CdCu3O4 (R3m)

This crystal was derived from CdZn3O4 (R3m; itself made from ZnO by substitution) by replacing Zn by Cu.

We optimised the atoms and lattice with plane-wave r2SCAN in our DFT code, keeping the symmetry. We then ran the hybrid HSE06 (our DFT code) on the result. For comparison we relaxed it with PBEsol (our DFT code) and the machine-learned potential PET-OMat-S.

Computing times, on virtual CPUs of a shared AMD EPYC server
Method | k-points | One run
r2SCAN (our DFT code) | 13×13×13 | 3.8 min on 1 CPU
r2SCAN (VASP) | 13×13×13 | not given
PBEsol (our DFT code) | 13×13×13 | 2.4 min on 1 CPU
TPSS (VASP) | 13×13×13 | not given
HSE06 (our DFT code) | 12×12×12 | 1.7 min on 16 CPUs
PET-OMat-S | n/a | under 1 s on 1 CPU
PBEsol+DMFT (w2dynamics) | 12×12×12 | not given
One run is the wall time to compute the 8-atom cell from scratch, at fixed geometry with those k-points, plus any analysis of its bands, orbitals and charges, which differs between methods. DMFT's k-points and times are for primitive cells, which can have fewer atoms, and one run covers its bands and all the iterations of its loop.

HSE06 tends to make a metal's bands too wide and its moments too large, so a GGA is often nearer to measurement. The density of states is a broadened average over interpolated bands, and can be 20% or more from the value at the Fermi level itself.

The crystal is trigonal (R3m). Its primitive cell in POSCAR format:
CdCu3O4
1.0
0.4783 -2.7679 1.6217
-0.4783 2.7679 1.6217
-10.4281 -2.7521 -1.6217
O Cu Cd
4 3 1
Direct
0.6966 0.3931 0.0897
0.4409 0.8819 0.3228
0.184 0.368 0.5521
0.9292 0.8584 0.7877
0.7563 0.5126 0.2689
0.5008 0.0016 0.5024
0.2448 0.4897 0.7345
0.9973 0.9947 0.992

At 0 K, PET-OMat-S finds no imaginary vibration in a supercell of 32 atoms.

Property | Method and value
Formation energy (eV/atom) | r2SCAN gives −0.619, PBEsol gives −0.528
Volume per atom (Å³) | r2SCAN gives 12.24, PBEsol gives 12.10, PET-OMat-S gives 12.76
Bulk modulus (GPa) | PET-OMat-S gives 117
Density of states at E_F (states/eV per atom) | r2SCAN gives 0.93, HSE06 gives 0.63, PBEsol gives 0.94

It has no band gap in r2SCAN, and the states at the Fermi level are mainly Cu d and O p. It has none in HSE06 either. Dynamical mean-field theory (PBEsol+DMFT in w2dynamics; U = 9.4 eV and J = 0.98 eV on Cu d; a static U of 8 eV on O p) describes the paramagnet at 600 K. Such results depend on U and J, and a gap is typically 0.6 eV off. The paramagnet is an insulator, whose gap is set by a wide band with few states. It has a gap of about 1.9 eV and unscreened d moments of up to 0.9 μB.